Tetragonal W8Pt from first principles

This crystal was built from V8Pt (I4/mmm) by replacing V by W.

We optimised the atoms and lattice with plane-wave r2SCAN in our DFT code, keeping the symmetry. For comparison we relaxed it with the hybrid HSE06 (our DFT code), PBEsol (our DFT code) and the machine-learned potential SevenNet-l3i5.

Computing times, on virtual CPUs of a shared AMD EPYC server
Method | k-points | One run
r2SCAN (our DFT code) | 11×11×11 | 2.1 min on 1 CPU
PBEsol (our DFT code) | 11×11×11 | 88 s on 1 CPU
rMS-RPBEl (VASP) | 11×11×11 | not given
r2SCAN+rVV10 (our DFT code) | 11×11×11 | 86 s on 1 CPU
HSE06 (our DFT code) | 10×10×10 | 64 s on 16 CPUs
SevenNet-l3i5 | n/a | under 1 s on 1 CPU
One run is the wall time to compute the 9-atom cell from scratch, at fixed geometry with those k-points, plus any analysis of its bands, orbitals and charges, which differs between methods.

HSE06 tends to make a metal's bands too wide and its moments too large, so a GGA is often nearer to measurement. The density of states is a broadened average over interpolated bands, and can be 20% or more from the value at the Fermi level itself.

The crystal is tetragonal (I4/mmm). Its primitive cell in POSCAR format:
W8Pt
1.0
0 0 -3.2224
4.7149 -4.7149 -1.6112
-4.7149 -4.7149 1.6112
W Pt
8 1
Direct
0.67 0 0.34
0.33 0 0.66
0.33 0.34 0
0.67 0.66 0
0.6687 0.3313 0.6687
0.3313 0.6687 0.3313
0 0.6687 0.6687
0 0.3313 0.3313
0 0 0

Formation energy (eV/atom): r2SCAN gives 0.113, HSE06 gives 0.126, PBEsol gives 0.104, SevenNet-l3i5 gives 0.039
Volume per atom (Å³): r2SCAN gives 15.92, HSE06 gives 15.83, PBEsol gives 15.70, SevenNet-l3i5 gives 16.28
Bulk modulus (GPa): r2SCAN gives 310, PBEsol gives 314, SevenNet-l3i5 gives 289
Density of states at E_F (states/eV per atom): r2SCAN gives 0.72, HSE06 gives 0.56, PBEsol gives 0.80
Shear modulus (GPa): r2SCAN gives 115, PBEsol gives 108, SevenNet-l3i5 gives 79
Debye temperature from elasticity (K): r2SCAN gives 324, PBEsol gives 314, SevenNet-l3i5 gives 272
Highest phonon at Γ (cm⁻¹): PBEsol gives 204, SevenNet-l3i5 gives 193

It has no band gap in r2SCAN, and the states at the Fermi level are mainly W d. It has none in HSE06 either.

At 0 K, PBEsol finds no imaginary vibration at the zone centre. In r2SCAN it is unstable against its elements.